Relaxed structures: TaWS2Se2

In TaWS2Se2, every W atom was replaced by Nb or Mo. Each began in the structure of TaWS2Se2, and the atoms and the lattice relaxed within its symmetry.

TaWS2Se2 (P3m1), relaxed in LDA (VASP):
{"group": "P3m1", "cell": {"a": 3.261, "c": 24.78}, "sites": [["S", "1b", "1/3", "2/3", 0.8141], ["S", "1b", "1/3", "2/3", 0.9368], ["S", "1c", "2/3", "1/3", 0.1865], ["S", "1c", "2/3", "1/3", 0.5617], ["Se", "1b", "1/3", "2/3", 0.3055], ["Se", "1b", "1/3", "2/3", 0.4441], ["Se", "1c", "2/3", "1/3", 0.058], ["Se", "1c", "2/3", "1/3", 0.6937], ["Ta", "1b", "1/3", "2/3", 0.6235], ["Ta", "1c", "2/3", "1/3", 0.3748], ["W", "1b", "1/3", "2/3", 0.1259], ["W", "1c", "2/3", "1/3", 0.8755]]}

TaNbS2Se2 (P3m1), relaxed in r2SCAN+D3(BJ) (VASP):
{"group": "P3m1", "cell": {"a": 3.39, "c": 25.148}, "sites": [["Nb", "1b", "1/3", "2/3", 0.1267], ["Nb", "1c", "2/3", "1/3", 0.8753], ["S", "1b", "1/3", "2/3", 0.8143], ["S", "1b", "1/3", "2/3", 0.9362], ["S", "1c", "2/3", "1/3", 0.1865], ["S", "1c", "2/3", "1/3", 0.5638], ["Se", "1b", "1/3", "2/3", 0.3077], ["Se", "1b", "1/3", "2/3", 0.4414], ["Se", "1c", "2/3", "1/3", 0.0587], ["Se", "1c", "2/3", "1/3", 0.6913], ["Ta", "1b", "1/3", "2/3", 0.6236], ["Ta", "1c", "2/3", "1/3", 0.3745]]}

TaNbS2Se2 (P3m1), relaxed in PBE+D3(BJ) (GPAW):
{"group": "P3m1", "cell": {"a": 3.362, "c": 24.567}, "sites": [["Nb", "1b", "1/3", "2/3", 0.1265], ["Nb", "1c", "2/3", "1/3", 0.8753], ["S", "1b", "1/3", "2/3", 0.8125], ["S", "1b", "1/3", "2/3", 0.9381], ["S", "1c", "2/3", "1/3", 0.1882], ["S", "1c", "2/3", "1/3", 0.5618], ["Se", "1b", "1/3", "2/3", 0.3051], ["Se", "1b", "1/3", "2/3", 0.4439], ["Se", "1c", "2/3", "1/3", 0.0563], ["Se", "1c", "2/3", "1/3", 0.694], ["Ta", "1b", "1/3", "2/3", 0.6238], ["Ta", "1c", "2/3", "1/3", 0.3745]]}

TaMoS2Se2 (P3m1), relaxed in r2SCAN+D3(BJ) (VASP):
{"group": "P3m1", "cell": {"a": 3.311, "c": 25.222}, "sites": [["Mo", "1b", "1/3", "2/3", 0.1253], ["Mo", "1c", "2/3", "1/3", 0.8759], ["S", "1b", "1/3", "2/3", 0.816], ["S", "1b", "1/3", "2/3", 0.9358], ["S", "1c", "2/3", "1/3", 0.1845], ["S", "1c", "2/3", "1/3", 0.5637], ["Se", "1b", "1/3", "2/3", 0.3065], ["Se", "1b", "1/3", "2/3", 0.4419], ["Se", "1c", "2/3", "1/3", 0.0592], ["Se", "1c", "2/3", "1/3", 0.6928], ["Ta", "1b", "1/3", "2/3", 0.6243], ["Ta", "1c", "2/3", "1/3", 0.3742]]}

TaMoS2Se2 (P3m1), relaxed in PBE+D3(BJ) (GPAW):
{"group": "P3m1", "cell": {"a": 3.287, "c": 24.675}, "sites": [["Mo", "1b", "1/3", "2/3", 0.1253], ["Mo", "1c", "2/3", "1/3", 0.8759], ["S", "1b", "1/3", "2/3", 0.8141], ["S", "1b", "1/3", "2/3", 0.9375], ["S", "1c", "2/3", "1/3", 0.1863], ["S", "1c", "2/3", "1/3", 0.5616], ["Se", "1b", "1/3", "2/3", 0.304], ["Se", "1b", "1/3", "2/3", 0.4445], ["Se", "1c", "2/3", "1/3", 0.0571], ["Se", "1c", "2/3", "1/3", 0.6952], ["Ta", "1b", "1/3", "2/3", 0.6242], ["Ta", "1c", "2/3", "1/3", 0.3742]]}

TaMoS2Se2 (P3m1), relaxed in LDA (VASP):
{"group": "P3m1", "cell": {"a": 3.261, "c": 24.671}, "sites": [["Mo", "1b", "1/3", "2/3", 0.1254], ["Mo", "1c", "2/3", "1/3", 0.8759], ["S", "1b", "1/3", "2/3", 0.8146], ["S", "1b", "1/3", "2/3", 0.9371], ["S", "1c", "2/3", "1/3", 0.1859], ["S", "1c", "2/3", "1/3", 0.562], ["Se", "1b", "1/3", "2/3", 0.3046], ["Se", "1b", "1/3", "2/3", 0.4439], ["Se", "1c", "2/3", "1/3", 0.0576], ["Se", "1c", "2/3", "1/3", 0.6946], ["Ta", "1b", "1/3", "2/3", 0.6242], ["Ta", "1c", "2/3", "1/3", 0.3742]]}
